Relaxed structures: H4Al2Si2O9

Sheets with different numbers of (001) layers were taken from layered H4Al2Si2O9, stacked as in the bulk. Each sheet stands free in vacuum, and its atoms and in-plane lattice relaxed.

H4Al2Si2O9 (P1), relaxed in r2SCAN+D3(BJ) (VASP):
17
Lattice="5.1391 -0.0008 -0.0028 2.5539 4.4592 0.0042 0.7383 1.789 7.0392" pbc="T T T"
Al 0.026 0.022 0.083
Al 2.56 1.494 0.099
O 0.987 1.28 1.035
O 3.165 2.983 1.001
O 6.126 4.692 1.004
H 5.864 1.666 1.873
H 3.464 3.04 1.915
H 5.997 4.447 1.926
O 5.29 1.682 3.718
O 3.719 3.738 3.72
O 6.271 4.094 3.89
Si 5.069 3.137 4.4
Si 2.566 4.663 4.39
O 2.35 2.006 6.047
O 4.928 3.05 5.993
O 2.714 4.744 5.985
H 5.39 5.629 6.065

H4Al2Si2O9 (P1), relaxed in rev-vdW-DF2 (VASP):
17
Lattice="5.1809 -0.0003 -0.0016 2.5751 4.4949 -0.002 0.7462 1.7924 7.1025" pbc="T T T"
Al 0.028 0.027 0.084
Al 2.578 1.509 0.101
O 0.993 1.297 1.042
O 3.191 3.012 1.002
O 6.175 4.733 1.002
H 5.918 1.67 1.903
H 3.486 3.068 1.93
H 6.049 4.488 1.937
O 3.747 3.743 3.749
O 5.348 1.68 3.751
O 6.319 4.123 3.915
Si 5.114 3.149 4.44
Si 2.589 4.685 4.428
O 4.971 3.066 6.046
O 2.736 4.771 6.035
O 2.369 2.017 6.101
H 5.435 5.665 6.111

H4Al2Si2O9 (P1), relaxed in HSE06+D3 (VASP):
17
Lattice="5.1464 -0.0002 0.0015 2.558 4.4653 -0.001 0.7455 1.7798 7.0841" pbc="T T T"
Al 0.024 0.03 0.078
Al 2.558 1.502 0.094
O 3.578 0.251 0.998
O 0.986 1.286 1.033
O 3.155 2.995 0.995
H 5.881 1.655 1.884
H 3.464 3.045 1.903
H 6.003 4.462 1.912
O 5.292 1.665 3.762
O 3.744 3.74 3.759
O 6.299 4.067 3.933
Si 5.086 3.124 4.439
Si 2.58 4.651 4.426
O 4.94 3.039 6.031
O 2.728 4.738 6.02
O 2.357 2.003 6.099
H 5.398 5.635 6.109

A sheet of H4Al2Si2O9 (P1), 1 layer, relaxed in r2SCAN+D3(BJ) (VASP):
17
Lattice="5.1132 -0.0087 0 -2.5486 4.4328 0 0 0 18.2904" pbc="T T F"
H 1.587 0.085 6.407
H 1.812 2.91 6.407
O 4.134 1.282 7.345
H -0.494 2.129 7.325
O 1.555 0.121 7.363
O 1.859 2.901 7.363
Al 2.521 1.414 8.35
Al 2.501 4.381 8.35
O 3.494 0.179 9.371
O 0.945 1.176 9.419
O 3.078 2.895 9.419
H 0.525 3.886 9.843
Si 0.79 1.306 11.04
Si 3.268 2.825 11.04
O -0.332 2.407 11.401
O 2.196 1.801 11.665
O -2.115 4.299 11.665

A sheet of H4Al2Si2O9 (P1), 1 layer, relaxed in rev-vdW-DF2 (VASP):
17
Lattice="5.1523 -0.0112 0 -2.5702 4.4655 0 0 0 18.2904" pbc="T T F"
H 1.571 0.125 6.382
H 1.873 2.926 6.382
O 4.165 1.289 7.333
H -0.496 2.148 7.306
O 1.567 0.11 7.351
O 1.862 2.914 7.351
Al 2.539 1.418 8.345
Al 2.514 4.408 8.345
O 3.52 0.177 9.374
O 0.952 1.181 9.422
O 3.098 2.913 9.422
H 0.524 3.908 9.851
Si 0.795 1.314 11.056
Si 3.291 2.842 11.056
O -0.332 2.432 11.418
O 2.214 1.806 11.689
O -2.14 4.33 11.689

A sheet of H4Al2Si2O9 (P1), 1 layer, relaxed in HSE06+D3 (VASP):
17
Lattice="5.1301 -0.0068 0 -2.5554 4.4484 0 0 0 18.2904" pbc="T T F"
H 1.593 0.098 6.412
H 1.829 2.928 6.412
O 4.144 1.282 7.345
H -0.502 2.124 7.314
O 1.556 0.14 7.365
O 1.885 2.917 7.365
Al 2.531 1.423 8.352
Al 2.513 4.401 8.352
O 3.508 0.185 9.364
O 0.952 1.175 9.424
O 3.083 2.907 9.424
H 0.529 3.903 9.82
Si 0.791 1.306 11.044
Si 3.276 2.832 11.044
O -0.354 2.38 11.401
O 2.183 1.832 11.667
O -2.089 4.309 11.667

A sheet of H4Al2Si2O9 (P1), 2 layers, relaxed in r2SCAN+D3(BJ) (VASP):
34
Lattice="5.1053 -0.0041 0 -2.5407 4.4287 0 0 0 25.394" pbc="T T F"
H 1.259 0.387 6.434
H 1.52 3.233 6.42
H -0.833 2.449 7.34
O 1.205 0.448 7.388
O 3.777 1.612 7.361
O 1.507 3.228 7.379
Al 4.691 0.276 8.368
Al 2.169 1.745 8.37
O 3.135 0.504 9.387
O 0.582 1.518 9.428
O 2.728 3.22 9.448
H 0.164 4.196 9.835
Si 0.431 1.633 11.048
Si 2.904 3.156 11.077
O -0.672 2.755 11.433
O 0.044 0.203 11.659
O 1.851 2.093 11.671
H -0.085 2.746 13.522
H 2.671 0.884 13.555
H 0.579 0.037 14.386
O 0.123 2.452 14.412
O 2.713 3.596 14.432
O 2.996 0.8 14.453
Al 3.62 2.272 15.448
Al 1.085 3.733 15.424
O 2.05 2.496 16.448
O 4.205 0.786 16.5
O -0.483 3.5 16.513
H 1.63 1.767 16.916
Si 4.385 0.719 18.125
Si -0.632 3.628 18.133
O 0.791 0.303 18.496
O -0.996 2.187 18.75
O 0.777 4.119 18.751

A sheet of H4Al2Si2O9 (P1), 2 layers, relaxed in rev-vdW-DF2 (VASP):
34
Lattice="5.1452 -0.0073 0 -2.5633 4.4635 0 0 0 25.394" pbc="T T F"
H 1.324 0.443 6.346
H 1.643 3.255 6.341
O 1.309 0.44 7.315
O 3.9 1.621 7.29
H -0.748 2.473 7.265
O 1.604 3.246 7.309
Al 4.819 0.274 8.305
Al 2.279 1.752 8.306
O 3.253 0.506 9.333
O 0.68 1.526 9.373
O 2.84 3.241 9.391
H 0.26 4.232 9.801
Si 0.527 1.641 11.007
Si 3.018 3.175 11.031
O -0.584 2.777 11.396
O 0.135 0.2 11.628
O 1.961 2.1 11.636
H 2.735 0.867 13.547
H -0.153 2.727 13.545
H 0.505 0.042 14.442
O 2.898 0.801 14.5
O 0.021 2.464 14.464
O 2.63 3.63 14.478
Al 3.541 2.29 15.5
Al 0.992 3.762 15.48
O 1.964 2.518 16.511
O 4.128 0.793 16.564
O -0.591 3.527 16.574
H 1.538 1.781 16.984
Si 4.313 0.725 18.201
Si -0.744 3.658 18.206
O 0.696 0.316 18.57
O -1.115 2.208 18.833
O 0.677 4.149 18.835

A sheet of H4Al2Si2O9 (P1), 2 layers, relaxed in HSE06+D3 (VASP):
34
Lattice="5.124 -0.0028 0 -2.5489 4.4449 0 0 0 25.394" pbc="T T F"
H 1.293 0.374 6.367
H 1.531 3.224 6.359
O 1.239 0.437 7.318
O 3.823 1.58 7.288
H -0.813 2.415 7.255
O 1.569 3.215 7.314
Al 4.746 0.252 8.301
Al 2.215 1.724 8.302
O 3.183 0.478 9.311
O 0.623 1.486 9.363
O 2.77 3.2 9.38
H 0.198 4.174 9.721
Si 0.468 1.601 10.982
Si 2.95 3.131 11.005
O -0.663 2.688 11.366
O 0.122 0.163 11.594
O 1.871 2.101 11.605
H 2.679 0.911 13.625
H -0.065 2.725 13.576
H 0.54 0.06 14.456
O 2.987 0.844 14.527
O 0.084 2.51 14.496
O 2.678 3.644 14.505
Al 3.597 2.323 15.519
Al 1.054 3.789 15.501
O 2.026 2.55 16.515
O 4.172 0.829 16.577
O -0.518 3.543 16.587
H 1.608 1.825 16.983
Si 4.358 0.756 18.198
Si -0.674 3.673 18.205
O 0.736 0.307 18.563
O -1.007 2.227 18.823
O 0.722 4.195 18.823
